Computed properties of ScZrRuCo (F-43m)

ScZrRuCo was modelled from ScZrRuIr (F-43m) by replacing Ir by Co.

Method
r2SCAN: meta-GGA DFT (our DFT code), gave the structure
HSE06: hybrid DFT (our DFT code), relaxed for itself
PBEsol: plane-wave DFT (VASP), relaxed for itself

Computing times, on virtual CPUs of a shared AMD EPYC server
Method | k-points | One run
r2SCAN (our DFT code) | 10×10×10 | 30 s on 1 CPU
r2SCAN (VASP) | 10×10×10 | not given
PBEsol (VASP) | 10×10×10 | not given
r2SCAN+SOC (VASP) | 10×10×10 | not given
MS-B86bl (VASP) | 10×10×10 | not given
r2SCAN+rVV10 (our DFT code) | 10×10×10 | 19 s on 1 CPU
HSE06 (our DFT code) | 8×8×8 | 35 s on 4 CPUs
RPA@r2SCAN (VASP) | n/a | not given
PBEsol+DMFT (w2dynamics) | 16×16×16 | not given
One run is the wall time to compute the 4-atom cell from scratch, at fixed geometry with those k-points, plus any analysis of its bands, orbitals and charges, which differs between methods. The RPA's time for a cell covers about twenty starts of its program, on the primitive cell and several k-meshes, which count as one run. DMFT's k-points and times are for primitive cells, which can have fewer atoms, and one run covers its bands and all the iterations of its loop.

The properties listed below are for a state with no moment on Co. HSE06 tends to make a metal's bands too wide and its moments too large, so a GGA is often nearer to measurement. The density of states is a broadened average over interpolated bands, and can be 20% or more from the value at the Fermi level itself. A review of the runs doubts the volume per atom, density of states, formation energy, bulk modulus and shear modulus from r2SCAN (our DFT code), r2SCAN+SOC (VASP), MS-B86bl (VASP), r2SCAN+rVV10 (our DFT code) and HSE06 (our DFT code), as a missing or small moment may come from starting with too little spin, or none.

Structure
The crystal is cubic (F-43m). Its primitive cell in POSCAR format:
ScZrRuCo
1.0
0 3.1862 3.1862
3.1862 0 3.1862
3.1862 3.1862 0
Sc Zr Ru Co
1 1 1 1
Direct
0 0 0
0.5 0.5 0.5
0.75 0.75 0.75
0.25 0.25 0.25

Properties
Formation energy (eV/atom): r2SCAN gives −0.491, HSE06 gives −0.523, PBEsol gives −0.494
Volume per atom (Å³): r2SCAN gives 16.17, HSE06 gives 16.10, PBEsol gives 15.77
Bulk modulus (GPa): HSE06 gives 164
Density of states at E_F (states/eV per atom): r2SCAN gives 0.43, HSE06 gives 0.24, PBEsol gives 0.50
Shear modulus (GPa): HSE06 gives 92
Debye temperature from elasticity (K): HSE06 gives 456

It has no band gap in r2SCAN. It has none in HSE06 either. The machine-learned potential PET-OMat-S disagrees on the shear modulus, giving 61 GPa. Dynamical mean-field theory (PBEsol+DMFT in w2dynamics; U = 7.3 eV and J = 0.88 eV on Co d; U = 4.7 eV and J = 0.62 eV on Ru d) describes the paramagnet at 600 K. Such results depend on U and J. The paramagnet is a Fermi liquid. It has a mass enhancement of 1.4 and no large unscreened d moment.

Stability
At 0 K, r2SCAN finds no imaginary vibration at the zone centre. The RPA's numerical error is about 5 meV per atom in a crystal with a clear gap and 15 in one without, or at times three times that, so it doesn't resolve smaller differences. Its formation energies count from magnetic elements whose own energies can be 0.1 to 0.2 eV per atom off. In RPA@r2SCAN (VASP), at the r2SCAN geometry, this crystal's formation energy from the elements is −0.508 eV/atom.